Relaxed structures: CoNi3

In CoNi3, every Co atom was replaced by Ru, Rh or W. Each began in the structure of CoNi3, and the atoms and the lattice relaxed within its symmetry.

CoNi3 (I4/mmm), spin-polarized, relaxed in AM05 (VASP):
{"group": "I4/mmm", "cell": {"a": 3.446, "c": 6.954}, "sites": [["Co", "2a", 0, 0, 0], ["Ni", "2b", 0, 0, 0.5], ["Ni", "4d", 0, 0.5, 0.25]]}

CoNi3 (I4/mmm), spin-polarized, relaxed in GAM (VASP):
{"group": "I4/mmm", "cell": {"a": 3.524, "c": 7.094}, "sites": [["Co", "2a", 0, 0, 0], ["Ni", "2b", 0, 0, 0.5], ["Ni", "4d", 0, 0.5, 0.25]]}

CoNi3 (I4/mmm), spin-polarized, relaxed in r2SCAN+rVV10 (our DFT code):
{"group": "I4/mmm", "cell": {"a": 3.455, "c": 6.996}, "sites": [["Co", "2a", 0, 0, 0], ["Ni", "2b", 0, 0, 0.5], ["Ni", "4d", 0, 0.5, 0.25]]}

CoNi3 (I4/mmm), spin-polarized, relaxed in HSE06 (our DFT code) (doubtful: it relaxed to a cell whose proportions differ from the given one's by over 8%):
{"group": "I4/mmm", "cell": {"a": 3.625, "c": 6.791}, "sites": [["Co", "2a", 0, 0, 0], ["Ni", "2b", 0, 0, 0.5], ["Ni", "4d", 0, 0.5, 0.25]]}

RuNi3 (I4/mmm), relaxed in PBEsol (our DFT code):
{"group": "I4/mmm", "cell": {"a": 3.537, "c": 7.106}, "sites": [["Ni", "2b", 0, 0, 0.5], ["Ni", "4d", 0, 0.5, 0.25], ["Ru", "2a", 0, 0, 0]]}

RuNi3 (I4/mmm), relaxed in AM05 (VASP):
{"group": "I4/mmm", "cell": {"a": 3.53, "c": 7.09}, "sites": [["Ni", "2b", 0, 0, 0.5], ["Ni", "4d", 0, 0.5, 0.25], ["Ru", "2a", 0, 0, 0]]}

RuNi3 (I4/mmm), relaxed in r2SCAN+rVV10 (our DFT code):
{"group": "I4/mmm", "cell": {"a": 3.537, "c": 7.098}, "sites": [["Ni", "2b", 0, 0, 0.5], ["Ni", "4d", 0, 0.5, 0.25], ["Ru", "2a", 0, 0, 0]]}

RuNi3 (I4/mmm), relaxed in HSE06 (our DFT code) (doubtful: the cells may be in different spin or electronic states, so their differences needn't come from the stated change):
{"group": "I4/mmm", "cell": {"a": 3.532, "c": 7.145}, "sites": [["Ni", "2b", 0, 0, 0.5], ["Ni", "4d", 0, 0.5, 0.25], ["Ru", "2a", 0, 0, 0]]}

RhNi3 (I4/mmm), spin-polarized, relaxed in r2SCAN (our DFT code):
{"group": "I4/mmm", "cell": {"a": 3.583, "c": 7.174}, "sites": [["Ni", "2b", 0, 0, 0.5], ["Ni", "4d", 0, 0.5, 0.25], ["Rh", "2a", 0, 0, 0]]}

RhNi3 (I4/mmm), spin-polarized, relaxed in AM05 (VASP):
{"group": "I4/mmm", "cell": {"a": 3.541, "c": 7.169}, "sites": [["Ni", "2b", 0, 0, 0.5], ["Ni", "4d", 0, 0.5, 0.25], ["Rh", "2a", 0, 0, 0]]}

RhNi3 (I4/mmm), spin-polarized, relaxed in r2SCAN+rVV10 (our DFT code):
{"group": "I4/mmm", "cell": {"a": 3.57, "c": 7.15}, "sites": [["Ni", "2b", 0, 0, 0.5], ["Ni", "4d", 0, 0.5, 0.25], ["Rh", "2a", 0, 0, 0]]}

WNi3 (I4/mmm), relaxed in GAM (VASP):
{"group": "I4/mmm", "cell": {"a": 3.577, "c": 7.406}, "sites": [["Ni", "2b", 0, 0, 0.5], ["Ni", "4d", 0, 0.5, 0.25], ["W", "2a", 0, 0, 0]]}

RhNi3 (I4/mmm), held on the lattice of CoNi3, spin-polarized, relaxed in r2SCAN (our DFT code):
{"group": "I4/mmm", "cell": {"a": 3.467, "c": 7.02}, "sites": [["Ni", "2b", 0, 0, 0.5], ["Ni", "4d", 0, 0.5, 0.25], ["Rh", "2a", 0, 0, 0]]}

RhNi3 (I4/mmm), held on the lattice of CoNi3, spin-polarized, relaxed in PBEsol (our DFT code):
{"group": "I4/mmm", "cell": {"a": 3.453, "c": 6.968}, "sites": [["Ni", "2b", 0, 0, 0.5], ["Ni", "4d", 0, 0.5, 0.25], ["Rh", "2a", 0, 0, 0]]}

RhNi3 (I4/mmm), held on the lattice of CoNi3, spin-polarized, relaxed in AM05 (VASP):
{"group": "I4/mmm", "cell": {"a": 3.446, "c": 6.954}, "sites": [["Ni", "2b", 0, 0, 0.5], ["Ni", "4d", 0, 0.5, 0.25], ["Rh", "2a", 0, 0, 0]]}

RhNi3 (I4/mmm), held on the lattice of CoNi3, spin-polarized, relaxed in r2SCAN+rVV10 (our DFT code):
{"group": "I4/mmm", "cell": {"a": 3.455, "c": 6.995}, "sites": [["Ni", "2b", 0, 0, 0.5], ["Ni", "4d", 0, 0.5, 0.25], ["Rh", "2a", 0, 0, 0]]}

RhNi3 (I4/mmm), held on the lattice of CoNi3, spin-polarized, relaxed in HSE06 (our DFT code) (doubtful: the run may have ended in a false, metastable or unconverged electronic or spin state):
{"group": "I4/mmm", "cell": {"a": 3.611, "c": 6.864}, "sites": [["Ni", "2b", 0, 0, 0.5], ["Ni", "4d", 0, 0.5, 0.25], ["Rh", "2a", 0, 0, 0]]}
